Relaxed structures: MgAl

Films of MgAl with (10-10) faces were cut to different thicknesses. Each has the bulk's composition, and bare surfaces. Indices refer to the conventional cell of the ordered crystal (R-3m). On the cubic axes of the simpler crystal in which Mg and Al aren't told apart, (10-10) is of the type {211}. The in-plane lattice was held at the bulk's, and all atoms relaxed.

The (10-10) surface of MgAl (R-3m), 3.5 Å film, relaxed in PBE (VASP):
8
Lattice="3.0588 0 0 0 14.4492 0 0 0 15.649" pbc="T T F"
Mg 1.529 11.817 6.51
Al 1.529 4.607 6.648
Mg 0 2.288 7.445
Al 0 9.719 7.733
Al 1.529 14.363 7.916
Mg 1.529 7.345 8.204
Al 0 5.025 9.001
Mg 0 12.265 9.139

The (10-10) surface of MgAl (R-3m), 4.4 Å film, relaxed in PBE (VASP):
10
Lattice="3.0588 0 0 0 14.4492 0 0 0 16.532" pbc="T T F"
Al 1.529 4.49 6.571
Mg 1.529 11.927 6.806
Mg 0 2.07 6.915
Al 0 9.606 7.544
Al 1.529 0 8.266
Mg 1.529 7.225 8.266
Al 0 4.843 8.988
Mg 0 12.379 9.617
Mg 1.529 2.522 9.726
Al 1.529 9.959 9.961

The (10-10) surface of MgAl (R-3m), 5.3 Å film, relaxed in PBE (VASP):
12
Lattice="3.0588 0 0 0 14.4492 0 0 0 17.415" pbc="T T F"
Al 1.529 4.289 6.451
Mg 1.529 7.005 7.18
Mg 0 1.992 7.286
Mg 1.529 11.799 7.414
Al 0 9.419 7.547
Al 1.529 14.382 8.622
Al 0 4.884 8.793
Al 1.529 9.847 9.868
Mg 0 7.466 10.001
Mg 1.529 2.824 10.129
Mg 0 12.261 10.235
Al 0 0.527 10.964

The (10-10) surface of MgAl (R-3m), 6.2 Å film, relaxed in PBE (VASP):
14
Lattice="3.0588 0 0 0 14.4492 0 0 0 18.298" pbc="T T F"
Mg 1.529 11.446 6.494
Al 1.529 4.352 6.755
Mg 0 2.097 7.682
Mg 1.529 6.989 7.723
Al 1.529 14.119 7.915
Al 0 9.387 7.984
Al 0 4.816 9.149
Mg 0 12.041 9.149
Al 0 0.246 10.314
Al 1.529 9.963 10.383
Mg 1.529 2.644 10.575
Mg 0 7.536 10.616
Al 1.529 5.28 11.543
Mg 1.529 12.636 11.804
